Relaxed structures: SeO2

In SeO2, every Se atom was replaced by S or Te. Each began in the structure of SeO2, and the atoms and the lattice relaxed within its symmetry.

SeO2 (Pmc21), relaxed in PBEsol+D3 (GPAW):
{"group": "Pmc2_1", "cell": {"a": 5.077, "b": 4.436, "c": 7.307}, "sites": [["O", "2a", 0, 0.26, 0.7035], ["O", "2b", 0.5, 0.375, 0.4116], ["O", "4c", 0.2513, 0.1594, 0.037], ["Se", "2a", 0, 0.1215, 0.4931], ["Se", "2b", 0.5, 0.261, 0.8683]]}

SO2 (Pmc21), unstable to distortion according to a learned potential, relaxed in HSE06+D3 (VASP):
{"group": "Pmc2_1", "cell": {"a": 4.746, "b": 4.579, "c": 7.886}, "sites": [["O", "2a", 0, 0.229, 0.6696], ["O", "2b", 0.5, 0.4466, 0.3964], ["O", "4c", 0.2504, 0.1649, 0.0371], ["S", "2a", 0, 0.0785, 0.5109], ["S", "2b", 0.5, 0.242, 0.8993]]}

SO2 (Pmc21), unstable to distortion according to a learned potential, relaxed in rVV10 (our DFT code):
{"group": "Pmc2_1", "cell": {"a": 4.904, "b": 4.531, "c": 7.569}, "sites": [["O", "2a", 0, 0.2553, 0.6748], ["O", "2b", 0.5, 0.4324, 0.3956], ["O", "4c", 0.2507, 0.1586, 0.0413], ["S", "2a", 0, 0.0956, 0.5062], ["S", "2b", 0.5, 0.2447, 0.8912]]}

SO2 (Pmc21), unstable to distortion according to a learned potential, relaxed in r2SCAN+D3(BJ) (our DFT code):
{"group": "Pmc2_1", "cell": {"a": 4.799, "b": 4.518, "c": 7.508}, "sites": [["O", "2a", 0, 0.2572, 0.6711], ["O", "2b", 0.5, 0.4405, 0.3993], ["O", "4c", 0.2504, 0.1539, 0.0404], ["S", "2a", 0, 0.0948, 0.505], ["S", "2b", 0.5, 0.2401, 0.8942]]}

SO2 (Pmc21), unstable to distortion according to a learned potential, relaxed in PBEsol+D3 (GPAW):
{"group": "Pmc2_1", "cell": {"a": 4.811, "b": 4.483, "c": 7.449}, "sites": [["O", "2a", 0, 0.2553, 0.676], ["O", "2b", 0.5, 0.4315, 0.3964], ["O", "4c", 0.2508, 0.1577, 0.0407], ["S", "2a", 0, 0.0945, 0.5054], ["S", "2b", 0.5, 0.244, 0.8911]]}

TeO2 (Pmc21), unstable to distortion according to a learned potential, relaxed in HSE06+D3 (VASP):
{"group": "Pmc2_1", "cell": {"a": 5.328, "b": 4.367, "c": 8.039}, "sites": [["O", "2a", 0, 0.1978, 0.7242], ["O", "2b", 0.5, 0.3059, 0.4116], ["O", "4c", 0.2488, 0.208, 0.0266], ["Te", "2a", 0, 0.1094, 0.5011], ["Te", "2b", 0.5, 0.2857, 0.8602]]}

TeO2 (Pmc21), unstable to distortion according to a learned potential, relaxed in rVV10 (our DFT code):
{"group": "Pmc2_1", "cell": {"a": 5.431, "b": 4.38, "c": 7.974}, "sites": [["O", "2a", 0, 0.2138, 0.7269], ["O", "2b", 0.5, 0.2974, 0.4113], ["O", "4c", 0.2491, 0.2113, 0.0308], ["Te", "2a", 0, 0.116, 0.4961], ["Te", "2b", 0.5, 0.2852, 0.8545]]}

TeO2 (Pmc21), unstable to distortion according to a learned potential, relaxed in PBEsol+D3 (GPAW):
{"group": "Pmc2_1", "cell": {"a": 5.291, "b": 4.19, "c": 7.777}, "sites": [["O", "2a", 0, 0.2011, 0.7313], ["O", "2b", 0.5, 0.2775, 0.4092], ["O", "4c", 0.249, 0.2277, 0.0315], ["Te", "2a", 0, 0.1088, 0.4947], ["Te", "2b", 0.5, 0.287, 0.8521]]}
